Relaxed structures: CaC2

In CaC2, every Ca atom was replaced by Mg or Sr. Each began in the structure of CaC2, and the atoms and the lattice relaxed within its symmetry.

CaC2 (C2/c), relaxed in PBE (VASP):
{"group": "C2/c", "cell": {"a": 6.619, "b": 4.155, "c": 7.449, "beta": 107.37}, "sites": [["C", "8f", 0.2203, 0.3583, 0.9386], ["Ca", "4e", 0, 0.1768, 0.25]]}

CaC2 (C2/c), relaxed in RPBE (SIESTA):
{"group": "C2/c", "cell": {"a": 6.757, "b": 4.251, "c": 7.439, "beta": 106.17}, "sites": [["C", "8f", 0.2144, 0.3604, 0.9406], ["Ca", "4e", 0, 0.1866, 0.25]]}

MgC2 (C2/c), unstable to distortion according to a learned potential, relaxed in PBEsol (Quantum ESPRESSO):
{"group": "C2/c", "cell": {"a": 5.9, "b": 3.686, "c": 7.088, "beta": 111.9}, "sites": [["C", "8f", 0.2359, 0.3644, 0.4307], ["Mg", "4e", 0, 0.1699, 0.75]]}

MgC2 (C2/c), unstable to distortion according to a learned potential, relaxed in r2SCAN (GPAW):
{"group": "C2/c", "cell": {"a": 5.944, "b": 3.715, "c": 7.08, "beta": 111.1}, "sites": [["C", "8f", 0.2324, 0.3641, 0.4316], ["Mg", "4e", 0, 0.175, 0.75]]}

MgC2 (C2/c), unstable to distortion according to a learned potential, relaxed in RPBE (SIESTA):
{"group": "C2/c", "cell": {"a": 6.065, "b": 3.776, "c": 7.234, "beta": 111.44}, "sites": [["C", "8f", 0.2327, 0.365, 0.4307], ["Mg", "4e", 0, 0.176, 0.75]]}

SrC2 (C2/c), relaxed in RPBE (SIESTA):
{"group": "C2/c", "cell": {"a": 7.2, "b": 4.532, "c": 7.873, "beta": 106.89}, "sites": [["C", "8f", 0.2202, 0.3543, 0.9429], ["Sr", "4e", 0, 0.186, 0.25]]}

SrC2 (C2/c), held on the lattice of CaC2, relaxed in PBEsol (Quantum ESPRESSO):
{"group": "C2/c", "cell": {"a": 6.517, "b": 4.076, "c": 7.294, "beta": 106.03}, "sites": [["C", "8f", 0.2106, 0.3627, 0.9426], ["Sr", "4e", 0, 0.1521, 0.25]]}

SrC2 (C2/c), held on the lattice of CaC2, relaxed in r2SCAN (GPAW):
{"group": "C2/c", "cell": {"a": 6.603, "b": 4.173, "c": 7.334, "beta": 106.64}, "sites": [["C", "8f", 0.2123, 0.3612, 0.9441], ["Sr", "4e", 0, 0.1582, 0.25]]}

SrC2 (C2/c), held on the lattice of CaC2, relaxed in RPBE (SIESTA):
{"group": "C2/c", "cell": {"a": 6.757, "b": 4.252, "c": 7.439, "beta": 106.18}, "sites": [["C", "8f", 0.2114, 0.3619, 0.9435], ["Sr", "4e", 0, 0.1608, 0.25]]}
